Relaxed structures: CaZn2

One point defect at a time was put into CaZn2: Zn vacancy (6-fold site); Zn vacancy (12-fold site). The perfect cell has 36 atoms. Its lattice was held, and the atoms relaxed.

CaZn2 (P63/mmc), relaxed in r2SCAN:
{"group": "P6_3/mmc", "cell": {"a": 5.549, "c": 8.768}, "sites": [["Ca", "4f", "1/3", "2/3", 0.0572], ["Zn", "2a", 0, 0, 0], ["Zn", "6h", 0.1645, 0.3291, 0.75]]}

CaZn2 (P63/mmc), relaxed in PBEsol:
{"group": "P6_3/mmc", "cell": {"a": 5.5, "c": 8.701}, "sites": [["Ca", "4f", "1/3", "2/3", 0.0575], ["Zn", "2a", 0, 0, 0], ["Zn", "6h", 0.1653, 0.3306, 0.75]]}

CaZn2 (P63/mmc), relaxed in r2SCAN+D3(BJ):
{"group": "P6_3/mmc", "cell": {"a": 5.496, "c": 8.7}, "sites": [["Ca", "4f", "1/3", "2/3", 0.0574], ["Zn", "2a", 0, 0, 0], ["Zn", "6h", 0.1649, 0.3298, 0.75]]}

A neutral Zn vacancy (6-fold site) in CaZn2 (P63/mmc), 36-atom cell, relaxed in r2SCAN:
{"group": "R-3", "cell": {"a": 9.611, "c": 26.305}, "sites": [["Ca", "18f", 0, 0.3329, 0.5199], ["Ca", "18f", 0.0002, 0.3343, 0.6475], ["Zn", "3b", 0, 0, 0.5], ["Zn", "6c", 0, 0, 0.1705], ["Zn", "6c", 0, 0, 0.3328], ["Zn", "18f", 0.0001, 0.8393, 0.9147], ["Zn", "18f", 0.0008, 0.8347, 0.5836], ["Zn", "18f", 0.0009, 0.1683, 0.7493]]}

A neutral Zn vacancy (6-fold site) in CaZn2 (P63/mmc), 36-atom cell, relaxed in PBEsol:
{"group": "R-3", "cell": {"a": 9.526, "c": 26.104}, "sites": [["Ca", "18f", 0.0001, 0.6672, 0.4801], ["Ca", "18f", 0.0003, 0.3343, 0.6474], ["Zn", "3b", 0, 0, 0.5], ["Zn", "6c", 0, 0, 0.1701], ["Zn", "6c", 0, 0, 0.3329], ["Zn", "18f", 0, 0.8382, 0.9149], ["Zn", "18f", 0.0008, 0.1685, 0.7492], ["Zn", "18f", 0.0008, 0.8341, 0.5837]]}

A neutral Zn vacancy (6-fold site) in CaZn2 (P63/mmc), 36-atom cell, relaxed in r2SCAN+D3(BJ):
{"group": "R-3", "cell": {"a": 9.519, "c": 26.101}, "sites": [["Ca", "18f", 0.0003, 0.6673, 0.48], ["Ca", "18f", 0.0007, 0.3348, 0.6475], ["Zn", "3b", 0, 0, 0.5], ["Zn", "6c", 0, 0, 0.1704], ["Zn", "6c", 0, 0, 0.3329], ["Zn", "18f", 0, 0.161, 0.0851], ["Zn", "18f", 0.0009, 0.1684, 0.7493], ["Zn", "18f", 0.001, 0.8345, 0.5837]]}

A neutral Zn vacancy (12-fold site) in CaZn2 (P63/mmc), 36-atom cell, relaxed in r2SCAN:
{"group": "C2", "cell": {"a": 16.647, "b": 9.611, "c": 10.377, "beta": 122.33}, "sites": [["Ca", "4c", 0.0644, 0.4162, 0.1933], ["Ca", "4c", 0.0653, 0.2499, 0.6948], ["Ca", "4c", 0.1008, 0.9148, 0.8017], ["Ca", "4c", 0.1027, 0.7497, 0.3049], ["Ca", "4c", 0.2292, 0.7491, 0.6879], ["Ca", "4c", 0.231, 0.917, 0.1911], ["Zn", "2a", 0, 0.9186, 0], ["Zn", "4c", 0.079, 0.5079, 0.4995], ["Zn", "4c", 0.0832, 0.1642, 0.0011], ["Zn", "4c", 0.0836, 0.0832, 0.2502], ["Zn", "4c", 0.0842, 0.5748, 0.7532], ["Zn", "4c", 0.0842, 0.6647, 0.9978], ["Zn", "4c", 0.086, 0.0163, 0.4994], ["Zn", "4c", 0.1686, 0.4139, 0.0051], ["Zn", "4c", 0.1697, 0.2502, 0.5007], ["Zn", "4c", 0.2478, 0.6651, 0.9968], ["Zn", "4c", 0.2496, 0.5816, 0.2489], ["Zn", "4c", 0.2496, 0.4974, 0.5005]]}

A neutral Zn vacancy (12-fold site) in CaZn2 (P63/mmc), 36-atom cell, relaxed in PBEsol:
{"group": "C2", "cell": {"a": 16.5, "b": 9.526, "c": 10.294, "beta": 122.3}, "sites": [["Ca", "4c", 0.0645, 0.4162, 0.193], ["Ca", "4c", 0.0652, 0.2501, 0.6945], ["Ca", "4c", 0.1012, 0.915, 0.8031], ["Ca", "4c", 0.1026, 0.7499, 0.3058], ["Ca", "4c", 0.2289, 0.7492, 0.6879], ["Ca", "4c", 0.2308, 0.9169, 0.1912], ["Zn", "2a", 0, 0.9178, 0], ["Zn", "4c", 0.0798, 0.5062, 0.4996], ["Zn", "4c", 0.0835, 0.1646, 0.0011], ["Zn", "4c", 0.0836, 0.0833, 0.2503], ["Zn", "4c", 0.0837, 0.6652, 0.9982], ["Zn", "4c", 0.0839, 0.5756, 0.7524], ["Zn", "4c", 0.0846, 0.0142, 0.4995], ["Zn", "4c", 0.1685, 0.4136, 0.005], ["Zn", "4c", 0.1691, 0.251, 0.5007], ["Zn", "4c", 0.2482, 0.6654, 0.9972], ["Zn", "4c", 0.2496, 0.582, 0.2494], ["Zn", "4c", 0.2497, 0.4981, 0.5004]]}

A neutral Zn vacancy (12-fold site) in CaZn2 (P63/mmc), 36-atom cell, relaxed in r2SCAN+D3(BJ):
{"group": "C2", "cell": {"a": 16.487, "b": 9.519, "c": 10.291, "beta": 122.28}, "sites": [["Ca", "4c", 0.0645, 0.4162, 0.1932], ["Ca", "4c", 0.0653, 0.2501, 0.6948], ["Ca", "4c", 0.1008, 0.9145, 0.8019], ["Ca", "4c", 0.1025, 0.7499, 0.3056], ["Ca", "4c", 0.2286, 0.7493, 0.6874], ["Ca", "4c", 0.2309, 0.917, 0.1912], ["Zn", "2a", 0, 0.9182, 0], ["Zn", "4c", 0.0792, 0.5075, 0.4994], ["Zn", "4c", 0.0833, 0.1643, 0.0011], ["Zn", "4c", 0.0835, 0.0833, 0.2502], ["Zn", "4c", 0.084, 0.5753, 0.7529], ["Zn", "4c", 0.0841, 0.665, 0.9981], ["Zn", "4c", 0.0852, 0.0152, 0.4993], ["Zn", "4c", 0.1686, 0.4139, 0.0052], ["Zn", "4c", 0.1694, 0.2503, 0.5008], ["Zn", "4c", 0.248, 0.665, 0.997], ["Zn", "4c", 0.2496, 0.4978, 0.5004], ["Zn", "4c", 0.2497, 0.5818, 0.2492]]}
